Crystal record: In3Al2Ga2Sb2As5 (Cm)

This crystal was derived from In3Al4P2As5 (Cm; itself made from AlAs by substitution) by replacing 50% of the Al by Ga in an ordered pattern, then replacing P by Sb.

The geometry is from r2SCAN (our DFT code, 500 eV cutoff) under symmetry constraints. Single-point runs followed with the hybrid HSE06 (VASP). Values from PBEsol (our DFT code) follow a separate relaxation.

Computing times, on virtual CPUs of a shared AMD EPYC server
Method | k-points | One run
r2SCAN (our DFT code) | 6×6×3 | 2.1 min on 2 CPUs
r2SCAN (VASP) | 6×6×3 | not given
PBEsol (our DFT code) | 6×6×3 | 2.6 min on 1 CPU
r2SCAN+D3(BJ)-ATM (our DFT code) | 6×6×3 | 65 s on 2 CPUs
HSE06 (VASP) | 4×4×2 | not given
One run is the wall time to compute the 14-atom cell from scratch, at fixed geometry with those k-points, plus any analysis of its bands, orbitals and charges, which differs between methods.

Spin-orbit coupling is left out of the properties listed below, though the crystal holds Sb.

The crystal is monoclinic (Cm). Its primitive cell in extended XYZ format, in Å:
14
Lattice="0 -4.2256 0 -9.2326 2.1128 0.0066 3.8942 0 -9.6166" pbc="T T T"
Al -5.359 -2.113 -9.501
Al -2.109 0 -8.363
Ga -3.406 -2.113 -1.253
Ga -4.301 -2.113 -5.558
Sb -0.177 0 -6.571
Sb -8.211 -2.113 -2.302
As 2.522 -2.113 -9.404
As -2.708 -2.113 -3.647
As -4.73 0 -0.888
As -3.436 -2.113 -7.924
As -5.612 0 -5.298
In 1.556 -2.113 -6.95
In -1.19 0 -3.986
In -6.519 0 -2.829

Property | r2SCAN | HSE06 | PBEsol
Band gap (eV) | 0.39 | 0.68 | 0.00
Formation energy (eV/atom) | −0.363 | n/a | −0.201
Volume per atom (Å³) | 26.79 | n/a | 26.56
Harmonic-mean electron mass (m_e) | 0.044 | n/a | n/a
Harmonic-mean hole mass (m_e) | 0.09 | n/a | n/a

In r2SCAN the gap is direct; the valence edge is mainly Sb p and As p. The tight-binding model GFN1-xTB has no result, as it failed a test of convergence.

At 0 K, the machine-learned potential PET-OMat-S finds no imaginary vibration in a supercell of 56 atoms.